Crystal record: ZrAg5Ga (P4/mmm)

ZrAg5Ga was modelled from ZrPd5Ga (P4/mmm) by replacing Pd by Ag.

We optimised the atoms and lattice with plane-wave r2SCAN in our DFT code, keeping the symmetry. For comparison we relaxed it with PBEsol (our DFT code).

Computing times, on virtual CPUs of a shared AMD EPYC server
Method | k-points | One run
r2SCAN (our DFT code) | 10×10×6 | 96 s on 1 CPU
PBEsol (our DFT code) | 10×10×6 | 63 s on 1 CPU
SCAN+rVV10 (VASP) | 10×10×6 | not given
r2SCAN+SOC (our DFT code) | 10×10×6 | 1.7 min on 2 CPUs
HSE06 (our DFT code) | 8×8×5 | 47 s on 8 CPUs
One run is the wall time to compute the 7-atom cell from scratch, at fixed geometry with those k-points, plus any analysis of its bands, orbitals and charges, which differs between methods.

The resistivity is only the part that phonons cause in a perfect, ordered crystal, by the Boltzmann equation with harmonic phonons and no thermal expansion. In tests, half of 74 compounds measured 1.1 to 2 times r2SCAN's value, or 1.2 to 2.1 times PBEsol's, in part from their defects. A quarter measured more, carbides often several times as much, and a few about a third less than was computed. With a mean free path under about 3 nm a real metal's resistivity begins to saturate. That is left out, and may be why PBEsol puts titanium's and vanadium's about 25% high. Vanadium's is 60% high in r2SCAN, which makes its coupling too strong. The mean over directions is the inverse of the mean conductivity, and is near a polycrystal's value.

The crystal is tetragonal (P4/mmm). Its primitive cell in JSON:
{"lattice_angstrom": [[4.3302, 0.0, 0.0], [0.0, 4.3302, 0.0], [0.0, 0.0, 7.1005]], "species": ["Ga", "Zr", "Ag", "Ag", "Ag", "Ag", "Ag"], "fractional": [[0.5, 0.5, 0.5], [0.0, 0.0, 0.0], [0.5, 0.5, 0.0], [0.0, 0.5, 0.285], [0.0, 0.5, 0.715], [0.5, 0.0, 0.285], [0.5, 0.0, 0.715]]}

Method | Formation energy (eV/atom) | Volume per atom (Å³) | Resistivity from phonons at 300 K (mean over directions), in μΩ cm | Bulk modulus (GPa)
r2SCAN | 0.162 | 19.02 | n/a | n/a
PBEsol | 0.118 | 18.41 | 55.2 | 98

It has no band gap in r2SCAN. It has none in HSE06 either.

At 0 K, PBEsol finds no imaginary vibration in a supercell of 126 atoms. In r2SCAN it is unstable against its elements.